Orthorhombic AgMg2GaS4 from first principles

This crystal was modelled from AgCd2GaS4 (Pmn21) by replacing Cd by Mg.

Method
r2SCAN: meta-GGA DFT (VASP), gave the structure
HSE06@PBE: hybrid DFT (GPAW), at the r2SCAN geometry
PBEsol: plane-wave DFT (VASP), relaxed for itself
SevenNet-l3i5: machine-learned potential, relaxed for itself

Computing times, on virtual CPUs of a shared AMD EPYC server
Method | k-points | One run
r2SCAN (VASP) | 3×4×4 | not given
PBEsol (VASP) | 3×4×4 | not given
HSE06@PBE (GPAW) | 2×2×2 | 3.7 min on 4 CPUs
SevenNet-l3i5 | n/a | under 1 s on 1 CPU
One run is the wall time to compute the 16-atom cell from scratch, at fixed geometry with those k-points, plus any analysis of its bands, orbitals and charges, which differs between methods.

The formation energy's elemental references include the S8 molecule.

Properties
Band gap (eV): r2SCAN gives 2.81, HSE06@PBE gives 3.42, PBEsol gives 2.16
Formation energy (eV/atom): r2SCAN gives −1.151, PBEsol gives −0.972, SevenNet-l3i5 gives −0.968
Volume per atom (Å³): r2SCAN gives 22.11, PBEsol gives 21.76, SevenNet-l3i5 gives 22.63
Bulk modulus (GPa): SevenNet-l3i5 gives 56
Harmonic-mean electron mass (m_e): r2SCAN gives 0.245, PBEsol gives 0.213

In r2SCAN the gap is nearly direct; the valence edge is mainly S p and Ag d; the conduction edge is mainly S s and Ga s.

Stability
At 0 K, SevenNet-l3i5 finds no imaginary vibration in a supercell of 64 atoms.

Structure
data_AgMg2GaS4
_symmetry_space_group_name_H-M 'Pmn21'
_symmetry_Int_Tables_number 31
_cell_length_a 8.074
_cell_length_b 6.757
_cell_length_c 6.485
_cell_angle_alpha 90
_cell_angle_beta 90
_cell_angle_gamma 90
loop_
_atom_site_label
_atom_site_fract_x
_atom_site_fract_y
_atom_site_fract_z
S1 0 0.645 0.0941
S2 0 0.31 0.6386
S3 0.2314 0.1686 0.1125
Ga1 0 0.3225 0.9904
Ag1 0 0.6634 0.4879
Mg1 0.2516 0.1738 0.4899

Mg has 4 S at 2.43 to 2.45 Å; Ga has 4 S at 2.28 Å; Ag has 4 S at 2.56 to 2.58 Å.